Relaxed structures: HfZrS4

In a sheet of HfZrS4, every S atom was replaced by O or Se. Each began in the structure of HfZrS4, and the atoms and the in-plane lattice relaxed within its symmetry.

A sheet of HfZrS4, relaxed in r2SCAN (VASP):
6
Lattice="6.3489 0 0 0 3.6643 0 0 0 15.9195" pbc="T T F"
S 2.137 0 6.531
S 5.27 1.832 6.524
Zr 0 0 7.96
Hf 3.174 1.832 7.96
S 4.212 0 9.389
S 1.079 1.832 9.396

A sheet of HfZrS4, relaxed in LDA (GPAW):
6
Lattice="6.2025 0 0 0 3.5811 0 0 0 15.9195" pbc="T T F"
S 2.082 0 6.521
S 5.155 1.791 6.518
Zr 0 0 7.96
Hf 3.101 1.791 7.96
S 4.121 0 9.398
S 1.048 1.791 9.401

A sheet of HfZrS4, relaxed in SCAN (VASP):
6
Lattice="6.3332 0 0 0 3.6543 0 0 0 15.9195" pbc="T T F"
S 2.133 0 6.535
S 5.254 1.827 6.528
Zr 0 0 7.96
Hf 3.167 1.827 7.96
S 4.201 0 9.385
S 1.079 1.827 9.392

A sheet of HfZrO4, relaxed in r2SCAN (VASP):
6
Lattice="5.6194 0 0 0 3.2435 0 0 0 15.4103" pbc="T T F"
O 1.891 0 6.75
O 4.665 1.622 6.751
Zr 0 0 7.705
Hf 2.81 1.622 7.705
O 3.729 0 8.66
O 0.954 1.622 8.659

A sheet of HfZrSe4, relaxed in r2SCAN (VASP):
6
Lattice="6.5637 0 0 0 3.7887 0 0 0 16.0715" pbc="T T F"
Se 2.208 0 6.485
Se 5.449 1.894 6.477
Zr 0 0 8.036
Hf 3.282 1.894 8.036
Se 4.356 0 9.586
Se 1.115 1.894 9.594

A sheet of HfZrSe4, relaxed in SCAN (VASP):
6
Lattice="6.5422 0 0 0 3.7759 0 0 0 16.0715" pbc="T T F"
Se 2.204 0 6.487
Se 5.428 1.888 6.477
Zr 0 0 8.036
Hf 3.271 1.888 8.036
Se 4.338 0 9.585
Se 1.115 1.888 9.595

A sheet of HfZrSe4, held on the lattice of HfZrS4, relaxed in r2SCAN (VASP):
6
Lattice="6.3482 0 0 0 3.6655 0 0 0 15.9195" pbc="T T F"
Se 5.271 1.833 6.347
Se 2.135 0 6.357
Zr 0 0 7.96
Hf 3.174 1.833 7.96
Se 4.214 0 9.563
Se 1.077 1.833 9.572
